Trigonal HfNbCrN3 from first principles

The starting structure is that of HfN (Fm-3m), with 1/3 of the Hf replaced by Nb and 1/3 of the Hf replaced by Cr in one ordered arrangement.

Quantum ESPRESSO relaxed the cell in PBEsol, with GBRV 1.5 ultrasoft PBEsol pseudopotentials, cutoffs of 45 Ry for the orbitals and 360 Ry for the density, and Gaussian smearing of 0.1 eV. That geometry also served for r2SCAN (VASP). A copy was also relaxed with the machine-learned potential SevenNet-l3i5.

Computing times, on virtual CPUs of a shared server
Method | k-points | One run
PBEsol (Quantum ESPRESSO) | 13×13×5 | 2.2 min on 4 CPUs
r2SCAN (VASP) | 13×13×5 | not given
SevenNet-l3i5 | n/a | under 1 s on 1 CPU
One run is the wall time to compute the 6-atom cell from scratch, at fixed geometry with those k-points, plus any analysis of its bands, orbitals and charges, which differs between methods.

The density of states is a broadened average over interpolated bands, and can be 20% or more from the value at the Fermi level itself. The spins were started parallel, and another order may lie lower.

Property | PBEsol | SevenNet-l3i5 | r2SCAN
Formation energy (eV/atom) | −1.231 | −1.004 | n/a
Spin moment per atom (μB) | 0.37 | n/a | 0.41
Volume per atom (Å³) | 10.10 | 10.48 | n/a
Bulk modulus (GPa) | n/a | 197 | n/a
Density of states at E_F (states/eV per atom) | 0.36 | n/a | 0.29

It has no band gap in PBEsol, and the states at the Fermi level are mainly Nb d and Cr d.

At 0 K, SevenNet-l3i5 finds no imaginary vibration in a supercell of 24 atoms.

The crystal is trigonal (P3m1). Its primitive cell in JSON:
{"lattice_angstrom": [[0.0, 1.5462, -2.6782], [0.0, 1.5462, 2.6782], [7.3197, 0.0, 0.0]], "species": ["N", "N", "N", "Cr", "Nb", "Hf"], "fractional": [[0.3333, 0.6667, 0.1841], [0.0, 0.0, 0.4781], [0.6667, 0.3333, 0.8326], [0.6667, 0.3333, 0.3392], [0.3333, 0.6667, 0.6575], [0.0, 0.0, 0.0086]]}